Relaxed structures: Li2Se

One point defect at a time was put into Li2Se: Se vacancy; Se interstitial. The perfect cell has 48 atoms. Its lattice was held, and the atoms relaxed.

Li2Se (Fm-3m), relaxed in PBE:
{"group": "Fm-3m", "cell": {"a": 6.006}, "sites": [["Li", "8c", 0.25, 0.25, 0.25], ["Se", "4a", 0, 0, 0]]}

A neutral Se vacancy in Li2Se (Fm-3m), 48-atom cell, relaxed in PBE:
{"group": "Im-3m", "cell": {"a": 12.013}, "sites": [["Li", "16f", 0.1239, 0.1239, 0.1239], ["Li", "48k", 0.125, 0.125, 0.3746], ["Se", "6b", 0, 0, 0.5], ["Se", "24h", 0, 0.2492, 0.2492]]}

A neutral Se interstitial in Li2Se (Fm-3m), 48-atom cell, relaxed in PBE:
{"group": "I4/mmm", "cell": {"a": 12.013, "c": 12.013}, "sites": [["Li", "16m", 0.1254, 0.1254, 0.1218], ["Li", "16m", 0.1384, 0.1384, 0.358], ["Li", "32o", 0.1217, 0.3769, 0.3763], ["Se", "2a", 0, 0, 0], ["Se", "4c", 0, 0.5, 0], ["Se", "4e", 0, 0, 0.4024], ["Se", "8h", 0.2492, 0.2492, 0.5], ["Se", "16n", 0, 0.2568, 0.2422]]}
